Crystal record: CaIrRh (Imma)

CaIrRh was derived from SrIrRh (Imma) by replacing Sr by Ca.

Structure relaxed by r2SCAN in our DFT code. Relaxed separately: the hybrid HSE06 (our DFT code).

Computing times, on virtual CPUs of a shared AMD EPYC server
Method | k-points | One run
r2SCAN (our DFT code) | 10×10×10 | 97 s on 1 CPU
MS-B86bl (VASP) | 10×10×10 | not given
r2SCAN (our DFT code, second run) | 10×10×10 | 80 s on 1 CPU
HSE06 (our DFT code) | 8×8×8 | 56 s on 8 CPUs
PBEsol+DMFT (w2dynamics) | 8×8×8 | not given
One run is the wall time to compute the 6-atom cell from scratch, at fixed geometry with those k-points, plus any analysis of its bands, orbitals and charges, which differs between methods. DMFT's k-points and times are for primitive cells, which can have fewer atoms, and one run covers its bands and all the iterations of its loop.

The plasma energy is the unscreened one, from the bands' slopes on the Fermi surface, which was sampled on a fine grid of its own, and not on the k-mesh. It is not the plasmon's energy, which is shifted by transitions between bands. Among metals that have been measured, Drude fits to optical data mostly come within 10% of such values for simple and noble metals. They are up to about 40% lower for transition metals and their compounds, and lower still for strongly correlated ones. The mean over directions is a root mean square. Spin-orbit coupling can matter with Ir: in tests on metals with 5d elements, it lowered the plasma energy by 5% typically and 17% at most. The product ρλ of resistivity and mean free path follows from the Fermi surface alone, which was sampled on a fine grid of its own, and not on the k-mesh. It assumes one mean free path λ for all electrons, and gives neither ρ nor λ by itself. The smaller it is, the less resistivity a thin film's or wire's surfaces add. As a guide to real films it is rough: among metals that have been measured, fits to resistivity against thickness match it for some, and are larger for most, at times tenfold. The mean over directions is a harmonic one. Spin-orbit coupling can matter with Ir: in tests on W and Pt, it raised ρλ by 10 to 25%. HSE06 tends to make a metal's bands too wide and its moments too large, so a GGA is often nearer to measurement.

The crystal is orthorhombic, Imma (No. 74), with a = 5.204 Å, b = 5.362 Å, c = 7.601 Å. Its sites are Ca 4e (0, 1/4, 0.623); Rh 4a (0, 0, 0); Ir 4c (1/4, 1/4, 1/4).

Property | Method and value
Formation energy (eV/atom) | r2SCAN gives −0.492, HSE06 gives −0.463
Volume per atom (Å³) | r2SCAN gives 17.67, HSE06 gives 17.59
Drude plasma energy (mean over directions), in eV | r2SCAN gives 4.27
Resistivity times mean free path, ρλ (mean over directions), in 10⁻¹⁶ Ω m² | r2SCAN gives 12.6

It has no band gap in r2SCAN, and the states at the Fermi level are mainly Ir d and Rh d. It has none in HSE06 either. Local-orbital PBEsol in the program CP2K disagrees on the formation energy, giving −0.322 eV/atom. Dynamical mean-field theory (PBEsol+DMFT in w2dynamics; U = 4.5 eV and J = 0.67 eV on Rh d) describes the paramagnet at 600 K. Such results depend on U and J. The paramagnet is a Fermi liquid. It has a mass enhancement of 1.1 and no large unscreened d moment.

At 0 K, PBEsol in our DFT code finds an imaginary vibration in a supercell of 48 atoms, which may only come from too few k-points, though HSE06 finds no imaginary vibration at the zone centre.